Triclinic Cs4SnGeI7Cl5 from first principles

This crystal was built from Cs4TiGeCl12 (R-3m; itself made from Cs2GeCl6 by substitution) by replacing Ti by Sn, then replacing 58.3% of the Cl by I in an ordered pattern.

The geometry is from r2SCAN (our DFT code, 500 eV cutoff). Single-point runs followed with the hybrid HSE06@PBE (GPAW).

Computing times, on virtual CPUs of a shared Intel Xeon (Granite Rapids) server
Method | k-points | One run
r2SCAN (our DFT code) | 3×3×3 | 4.3 min on 6 CPUs
r2SCAN (VASP) | 3×3×3 | not given
r2SCAN+D3(BJ)-ATM (our DFT code) | 3×3×3 | 65 s on 4 CPUs
HSE06@PBE (GPAW) | 2×2×2 | not given
One run is the wall time to compute the 18-atom cell from scratch, at fixed geometry with those k-points, plus any analysis of its bands, orbitals and charges, which differs between methods.

Spin-orbit coupling is left out of the properties listed below, though the crystal holds I. The formation energy's elemental references include the I2 molecule.

The crystal is triclinic (P1). Its primitive cell in POSCAR format:
Cs4SnGeI7Cl5
1.0
-4.1402 6.8825 0.1615
4.023 6.8152 0.06
-3.8964 -2.4585 -13.0298
I Cl Sn Ge Cs
7 5 1 1 4
Direct
0.6362 0.7763 0.6448
0.8702 0.2186 0.8635
0.1297 0.2356 0.6216
0.141 0.7878 0.1293
0.3639 0.2092 0.3584
0.8704 0.7491 0.3794
0.6515 0.2364 0.116
0.918 0.7674 0.8998
0.5948 0.2447 0.6015
0.3077 0.8076 0.8953
0.4038 0.7395 0.4032
0.1002 0.2366 0.0909
0.5004 0.9913 0.5005
0.0098 0.0021 0.996
0.162 0.7205 0.626
0.3444 0.2787 0.8851
0.6565 0.7311 0.1032
0.8396 0.2674 0.3854

Method | Band gap (eV) | Formation energy (eV/atom) | Volume per atom (Å³) | Harmonic-mean electron mass (m_e)
r2SCAN | 0.85 | −1.375 | 40.49 | 0.484
HSE06@PBE | 1.34 | n/a | n/a | n/a

In r2SCAN the gap is direct; the valence edge is mainly I p; the conduction edge is mainly I p, Cl p and Ge s. Local-orbital LDA in the program CP2K disagrees on the band gap, giving 0.39 eV. PBEsol in our DFT code disagrees on the band gap, giving 0.43 eV.

At 0 K, the machine-learned potential PET-OMAD-S finds no imaginary vibration in a supercell of 72 atoms. Its r2SCAN energy of mixing from Cs4SnGeCl12 and Cs4SnGeI12 in the R-3m structure is +24 meV/atom.